Relaxed structures: HfTiCu

In HfTiCu, every Ti atom was replaced by Sc, Zr or Ta. Each began in the structure of HfTiCu, and the atoms and the lattice relaxed within its symmetry.

HfTiCu (I4mm), relaxed in WC (SIESTA):
{"group": "I4mm", "cell": {"a": 3.043, "c": 10.653}, "sites": [["Cu", "2a", 0, 0, 0.3259], ["Hf", "2a", 0, 0, 0.9989], ["Ti", "2a", 0, 0, 0.6829]]}

HfScCu (I4mm), relaxed in WC (SIESTA):
{"group": "I4mm", "cell": {"a": 3.136, "c": 11.146}, "sites": [["Cu", "2a", 0, 0, 0.3394], ["Hf", "2a", 0, 0, 0.9868], ["Sc", "2a", 0, 0, 0.6815]]}

HfZrCu (I4mm), relaxed in WC (SIESTA):
{"group": "I4mm", "cell": {"a": 3.162, "c": 11.029}, "sites": [["Cu", "2a", 0, 0, 0.3412], ["Hf", "2a", 0, 0, 0.988], ["Zr", "2a", 0, 0, 0.6785]]}

HfTaCu (I4mm), relaxed in PBEsol (our DFT code):
{"group": "I4mm", "cell": {"a": 3.098, "c": 10.607}, "sites": [["Cu", "2a", 0, 0, 0.3292], ["Hf", "2a", 0, 0, 0.9946], ["Ta", "2a", 0, 0, 0.6839]]}

HfScCu (I4mm), held on the lattice of HfTiCu, relaxed in r2SCAN (our DFT code):
{"group": "I4mm", "cell": {"a": 3.056, "c": 10.825}, "sites": [["Cu", "2a", 0, 0, 0.3364], ["Hf", "2a", 0, 0, 0.9881], ["Sc", "2a", 0, 0, 0.6833]]}

HfScCu (I4mm), held on the lattice of HfTiCu, relaxed in PBEsol (our DFT code):
{"group": "I4mm", "cell": {"a": 3.037, "c": 10.695}, "sites": [["Cu", "2a", 0, 0, 0.3358], ["Hf", "2a", 0, 0, 0.9893], ["Sc", "2a", 0, 0, 0.6826]]}

HfScCu (I4mm), held on the lattice of HfTiCu, relaxed in WC (SIESTA):
{"group": "I4mm", "cell": {"a": 3.043, "c": 10.654}, "sites": [["Cu", "2a", 0, 0, 0.3359], ["Hf", "2a", 0, 0, 0.9892], ["Sc", "2a", 0, 0, 0.6826]]}
